Computed properties of BaAgSbSe3 (P21/m)

The starting structure is a calculated one from the Alexandria database (agm005025227).

r2SCAN: meta-GGA DFT (our DFT code), gave the structure
HSE06: hybrid DFT (VASP), at the r2SCAN geometry
PBEsol: plane-wave DFT (our DFT code), relaxed for itself
SevenNet-l3i5: machine-learned potential, relaxed for itself

Computing times, on virtual CPUs of a shared AMD EPYC server
Method | k-points | One run
r2SCAN (our DFT code) | 4×8×4 | 2 min on 2 CPUs
r2SCAN (VASP) | 4×8×4 | not given
PBEsol (our DFT code) | 4×8×4 | 2.1 min on 1 CPU
MGGAC (VASP) | 4×8×4 | not given
r2SCAN+SOC (our DFT code) | 4×8×4 | 2.4 min on 6 CPUs
r2SCAN0 (VASP) | 2×4×2 | not given
HSE06 (VASP) | 4×8×4 | not given
SevenNet-l3i5 | n/a | under 1 s on 1 CPU
One run is the wall time to compute the 12-atom cell from scratch, at fixed geometry with those k-points, plus any analysis of its bands, orbitals and charges, which differs between methods. HSE06 (VASP) takes its exact exchange from every second k-point along each axis.

Spin-orbit coupling is left out of the properties listed below, though the crystal holds Sb.

Monoclinic, P21/m (No. 11), with a = 8.663 Å, b = 4.288 Å, c = 9.533 Å, β = 105.8°
Se 2e (0.107, 3/4, 0.380), 2e (0.448, 1/4, 0.653), 2e (0.249, 1/4, 0.025)
Ag 2e (0.084, 3/4, 0.088)
Sb 2e (0.324, 1/4, 0.353)
Ba 2e (0.796, 1/4, 0.244)

Sb has 6 Se at 2.77 to 3.02 Å.

At 0 K, PBEsol finds no imaginary vibration at the zone centre, though SevenNet-l3i5 finds a vibration that is very soft or unstable.

Property | r2SCAN | HSE06 | PBEsol | SevenNet-l3i5
Band gap (eV) | 0.85 | 1.27 | 0.67 | n/a
Formation energy (eV/atom) | −0.943 | n/a | −0.828 | −0.822
Volume per atom (Å³) | 28.40 | n/a | 27.14 | 28.80
Bulk modulus (GPa) | n/a | n/a | 40 | 32
Harmonic-mean electron mass (m_e) | 0.291 | n/a | 0.257 | n/a
Shear modulus (GPa) | n/a | n/a | 21 | 13

In r2SCAN the gap is indirect; the valence edge is mainly Se p. r2SCAN0 typically makes a semiconductor's gap 0.7 eV too wide. The hybrid r2SCAN0 in the program VASP disagrees on the band gap, giving 2.08 eV.